Crystal record: TiZr2Cu (P4mm)

TiZr2Cu was derived from TiNb2Cu (P4mm) by replacing Nb by Mo, then replacing Mo by Zr.

VASP relaxed the cell in r2SCAN, with PBE PAW potentials (Ti_sv, Cu, Zr_sv), a 500 eV cutoff, Gaussian smearing of 0.1 eV. That geometry also served for the hybrid HSE06 (VASP) and PBEsol+SOC (GPAW). A copy was also relaxed with PBEsol (VASP).

Computing times, on virtual CPUs of a shared Intel Xeon server
Method | k-points | One run
r2SCAN (VASP) | 12×12×7 | not given
r2SCAN (GPAW) | 12×12×7 | 3.4 min on 4 CPUs
PBEsol (VASP) | 12×12×7 | not given
PBEsol+SOC (GPAW) | 12×12×7 | 2.9 min on 2 CPUs
LAK (VASP) | 12×12×7 | not given
HSE06 (VASP) | 10×10×6 | not given
RPA@r2SCAN (VASP) | n/a | not given
One run is the wall time to compute the 4-atom cell from scratch, at fixed geometry with those k-points, plus any analysis of its bands, orbitals and charges, which differs between methods. HSE06 (VASP) takes its exact exchange from every second k-point along each axis. The RPA's time for a cell covers about twenty starts of its program, on the primitive cell and several k-meshes, which count as one run.

The cell's proportions changed by 36% as it relaxed. The Fermi velocity is from interpolated bands, which at times puts it 10 to 20% too low. HSE06 tends to make a metal's bands too wide and its moments too large, so a GGA is often nearer to measurement. The density of states is a broadened average over interpolated bands, and can be 20% or more from the value at the Fermi level itself.

The crystal is tetragonal (P4mm). Its primitive cell in POSCAR format:
TiZr2Cu
1.0
3.103 0 0
0 3.103 0
0 0 7.7608
Ti Cu Zr
1 1 2
Direct
0 0 0.0326
0.5 0.5 0.2187
0 0 0.4655
0.5 0.5 0.7696

Property | r2SCAN | HSE06 | PBEsol | PBEsol+SOC
Formation energy (eV/atom) | −0.055 | n/a | −0.066 | n/a
Volume per atom (Å³) | 18.68 | n/a | 18.05 | n/a
Density of states at E_F (states/eV per atom) | 0.72 | 0.42 | 0.78 | 0.83
Highest phonon at Γ (cm⁻¹) | n/a | n/a | 237 | n/a
Mean Fermi velocity (10⁵ m/s) | 2.4 | 3.4 | 2.3 | 2.2

It has no band gap in r2SCAN, and the states at the Fermi level are mainly Zr d and Ti d. It has none in HSE06 either. The force field EAM has no result, as it relaxes the crystal to another structure.

At 0 K, PBEsol finds no imaginary vibration at the zone centre. The RPA's numerical error is about 5 meV per atom in a crystal with a clear gap and 15 in one without, or at times three times that, so it doesn't resolve smaller differences. In RPA@r2SCAN (VASP), at the r2SCAN geometry, this crystal's formation energy from the elements is −0.054 eV/atom.